Computed properties of W6S8Te3Se (Cm)

This crystal was built from W3S4Se2 (P-6m2) by replacing 75% of the Se by Te in an ordered pattern.

VASP relaxed the cell in rev-vdW-DF2, with PBE PAW potentials (S, Se, Te, W_sv), a 450 eV cutoff, Gaussian smearing of 0.02 eV.

Computing times, on virtual CPUs of a shared AMD EPYC server
Method | k-points | One run
rev-vdW-DF2 (VASP) | 6×6×6 | 3.6 min on 16 CPUs
r2SCAN+D3(BJ) (VASP) | 6×6×6 | 4.7 min on 16 CPUs
One run is the wall time to compute the 18-atom cell from scratch, at fixed geometry with those k-points, plus any analysis of its bands, orbitals and charges, which differs between methods.

Spin-orbit coupling is left out of the properties listed below, though the crystal holds Te and W. The formation energy's elemental references include the S8 molecule.

The crystal is monoclinic (Cm). Its primitive cell in POSCAR format:
W6S8Te3Se
1.0
-3.2639 0 0
0 5.6456 0.0137
1.6319 -2.8703 -20.0257
S Te Se W
8 3 1 6
Direct
0.8724 0.87 0.7447
0.3724 0.3699 0.7447
0.6273 0.6297 0.2547
0.1272 0.128 0.2545
0.7951 0.79 0.5902
0.2951 0.29 0.5902
0.7045 0.7085 0.4091
0.2046 0.209 0.4092
0.9532 0.2854 0.9064
0.4525 0.7858 0.905
0.0497 0.3853 0.0994
0.5438 0.8794 0.0875
0.0015 0.9998 0.003
0.5014 0.5047 0.0028
0.8337 0.1634 0.6674
0.3337 0.6633 0.6674
0.666 0.0025 0.332
0.1659 0.5021 0.3318

Property | rev-vdW-DF2
Band gap (eV) | 0.08
Formation energy (eV/atom) | −0.638
Volume per atom (Å³) | 20.49